Relaxed structures: NiGe

The outermost plane of Ni on both faces of a (10-10) film of NiGe was replaced by Co, Ru or Pd. The film has 14 atoms in its cell. They relaxed, at the in-plane lattice that an earlier step gave it.

A (10-10) film of NiGe, about 10 Å thick, relaxed in PBEsol (VASP):
14
Lattice="4.9454 0 0 0 3.9093 0 0 0 21.5711" pbc="T T F"
Ni 0 0 6.535
Ge 2.473 0 6.523
Ge 0 1.955 7.773
Ni 1.232 0 8.673
Ni 3.713 0 8.673
Ge 2.473 1.955 9.319
Ge 0 0 10.786
Ni 2.473 0 10.786
Ge 2.473 1.955 12.252
Ni 1.232 0 12.899
Ni 3.713 0 12.899
Ge 0 1.955 13.798
Ni 0 0 15.036
Ge 2.473 0 15.048

A (10-10) film of NiGe, about 10 Å thick, with Co for the outermost Ni, relaxed in PBEsol (VASP):
14
Lattice="4.9454 0 0 0 3.9093 0 0 0 21.5345" pbc="T T F"
Co 0 0 6.532
Ge 2.473 0 6.495
Ge 0 1.955 7.717
Ni 1.229 0 8.664
Ni 3.716 0 8.664
Ge 2.473 1.955 9.317
Ge 0 0 10.767
Ni 2.473 0 10.767
Ge 2.473 1.955 12.218
Ni 1.229 0 12.871
Ni 3.716 0 12.871
Ge 0 1.955 13.817
Co 0 0 15.002
Ge 2.473 0 15.04

A (10-10) film of NiGe, about 10 Å thick, with Ru for the outermost Ni, relaxed in PBEsol (VASP):
14
Lattice="4.9454 0 0 0 3.9093 0 0 0 21.5345" pbc="T T F"
Ru 0 0 6.402
Ge 2.473 0 6.418
Ge 0 1.955 7.764
Ni 1.232 0 8.672
Ni 3.713 0 8.672
Ge 2.473 1.955 9.33
Ge 0 0 10.767
Ni 2.473 0 10.767
Ge 2.473 1.955 12.205
Ni 1.232 0 12.862
Ni 3.713 0 12.862
Ge 0 1.955 13.77
Ru 0 0 15.133
Ge 2.473 0 15.117

A (10-10) film of NiGe, about 10 Å thick, with Pd for the outermost Ni, relaxed in PBEsol (VASP):
14
Lattice="4.9454 0 0 0 3.9093 0 0 0 21.5345" pbc="T T F"
Pd 0 0 6.325
Ge 2.473 0 6.477
Ge 0 1.955 7.863
Ni 1.238 0 8.645
Ni 3.708 0 8.645
Ge 2.473 1.955 9.303
Ge 0 0 10.767
Ni 2.473 0 10.767
Ge 2.473 1.955 12.231
Ni 1.238 0 12.89
Ni 3.708 0 12.89
Ge 0 1.955 13.672
Ge 2.473 0 15.057
Pd 0 0 15.21
